Relaxed structures: TaMn2B4

Films of TaMn2B4 with (010) faces were cut to different thicknesses. Each has the bulk's composition, and bare surfaces. The in-plane lattice was held at the bulk's, and all atoms relaxed.

The (010) surface of TaMn2B4 (Immm), 4.7 Å film, spin-polarized, relaxed in PBEsol:
21
Lattice="12.7697 0 0 0 3.0162 0 0 0 16.1195" pbc="T T F"
B 0.91 1.508 6.499
B 11.859 1.508 6.499
B 1.808 0 6.619
Mn 3.926 0 6.648
Mn 8.844 0 6.648
B 10.962 0 6.619
Ta 6.385 1.508 6.555
Ta 0 0 8.06
B 5.498 0 8.06
B 7.272 0 8.06
Mn 2.377 1.508 8.06
B 4.511 1.508 8.06
B 8.259 1.508 8.06
Mn 10.393 1.508 8.06
B 1.808 0 9.501
Mn 3.926 0 9.472
Mn 8.844 0 9.472
B 10.962 0 9.501
B 0.91 1.508 9.62
Ta 6.385 1.508 9.565
B 11.859 1.508 9.62

The (010) surface of TaMn2B4 (Immm), 6.2 Å film, spin-polarized, relaxed in PBEsol:
28
Lattice="12.7697 0 0 0 3.0162 0 0 0 17.6793" pbc="T T F"
B 0.925 1.508 6.516
Ta 6.385 1.508 6.544
B 11.845 1.508 6.516
B 1.806 0 6.63
Mn 3.891 0 6.629
Mn 8.879 0 6.629
B 10.964 0 6.63
B 5.48 0 8.019
B 7.29 0 8.019
B 4.507 1.508 8.031
B 8.263 1.508 8.031
Ta 0 0 8.057
Mn 2.364 1.508 8.117
Mn 10.405 1.508 8.117
B 1.878 0 9.648
Mn 4.02 0 9.562
Mn 8.749 0 9.562
B 10.892 0 9.648
Ta 6.385 1.508 9.623
B 0.905 1.508 9.66
B 11.865 1.508 9.66
Mn 2.494 1.508 11.05
B 4.579 1.508 11.049
B 8.191 1.508 11.049
Mn 10.276 1.508 11.05
Ta 0 0 11.136
B 5.46 0 11.163
B 7.309 0 11.163

The (010) surface of TaMn2B4 (Immm), 7.8 Å film, spin-polarized, relaxed in PBEsol:
35
Lattice="12.7697 0 0 0 3.0162 0 0 0 19.239" pbc="T T F"
B 0.93 1.508 6.503
B 11.839 1.508 6.503
B 1.814 0 6.613
Mn 3.906 0 6.647
Mn 8.863 0 6.647
B 10.956 0 6.613
Ta 6.385 1.508 6.553
Ta 0 0 8.046
B 5.481 0 8.042
B 7.289 0 8.042
Mn 2.378 1.508 8.096
B 4.508 1.508 8.06
B 8.262 1.508 8.06
Mn 10.391 1.508 8.096
B 1.876 0 9.62
Mn 4.012 0 9.62
Mn 8.757 0 9.62
B 10.894 0 9.62
B 0.915 1.508 9.62
Ta 6.385 1.508 9.62
B 11.855 1.508 9.62
Mn 2.378 1.508 11.143
Mn 10.391 1.508 11.143
Ta 0 0 11.193
B 5.481 0 11.197
B 7.289 0 11.197
B 4.508 1.508 11.179
B 8.262 1.508 11.179
B 1.814 0 12.626
Mn 3.906 0 12.592
Mn 8.863 0 12.592
B 10.956 0 12.626
B 0.93 1.508 12.736
Ta 6.385 1.508 12.686
B 11.839 1.508 12.736
